Relaxed structures: TaVO5

Hydrostatic pressure was applied to TaVO5. The atoms and the lattice relaxed at each pressure.

TaVO5 (Cmcm), at 2 GPa, relaxed in r2SCAN (VASP):
{"group": "Cmcm", "cell": {"a": 6.948, "b": 8.829, "c": 7.035}, "sites": [["O", "4a", 0, 0, 0], ["O", "4b", 0, 0.5, 0], ["O", "4c", 0, 0.3026, 0.75], ["O", "8g", 0.219, 0.3931, 0.25], ["Ta", "4c", 0, 0.0949, 0.75], ["V", "4c", 0, 0.4906, 0.25]]}

TaVO5 (Cmcm), at 2 GPa, relaxed in PBEsol (VASP):
{"group": "Cmcm", "cell": {"a": 6.947, "b": 8.835, "c": 7.037}, "sites": [["O", "4a", 0, 0, 0], ["O", "4b", 0, 0.5, 0], ["O", "4c", 0, 0.3019, 0.75], ["O", "8g", 0.2195, 0.3954, 0.25], ["Ta", "4c", 0, 0.094, 0.75], ["V", "4c", 0, 0.4921, 0.25]]}

TaVO5 (Cmcm), at 4 GPa, relaxed in r2SCAN (VASP):
{"group": "Cmcm", "cell": {"a": 6.898, "b": 8.719, "c": 6.989}, "sites": [["O", "4a", 0, 0, 0], ["O", "4b", 0, 0.5, 0], ["O", "4c", 0, 0.3068, 0.75], ["O", "8g", 0.2175, 0.3828, 0.25], ["Ta", "4c", 0, 0.0976, 0.75], ["V", "4c", 0, 0.4835, 0.25]]}

TaVO5 (Cmcm), at 4 GPa, relaxed in PBEsol (VASP):
{"group": "Cmcm", "cell": {"a": 6.891, "b": 8.713, "c": 6.988}, "sites": [["O", "4a", 0, 0, 0], ["O", "4b", 0, 0.5, 0], ["O", "4c", 0, 0.3067, 0.75], ["O", "8g", 0.2179, 0.3837, 0.25], ["Ta", "4c", 0, 0.0971, 0.75], ["V", "4c", 0, 0.484, 0.25]]}

TaVO5 (Cmcm), at 6 GPa, relaxed in r2SCAN (VASP):
{"group": "Cmcm", "cell": {"a": 6.851, "b": 8.628, "c": 6.947}, "sites": [["O", "4a", 0, 0, 0], ["O", "4b", 0, 0.5, 0], ["O", "4c", 0, 0.3102, 0.75], ["O", "8g", 0.2164, 0.3745, 0.25], ["Ta", "4c", 0, 0.0997, 0.75], ["V", "4c", 0, 0.478, 0.25]]}

TaVO5 (Cmcm), at 6 GPa, relaxed in PBEsol (VASP):
{"group": "Cmcm", "cell": {"a": 6.841, "b": 8.612, "c": 6.942}, "sites": [["O", "4a", 0, 0, 0], ["O", "4b", 0, 0.5, 0], ["O", "4c", 0, 0.3106, 0.75], ["O", "8g", 0.2167, 0.3741, 0.25], ["Ta", "4c", 0, 0.0995, 0.75], ["V", "4c", 0, 0.4775, 0.25]]}
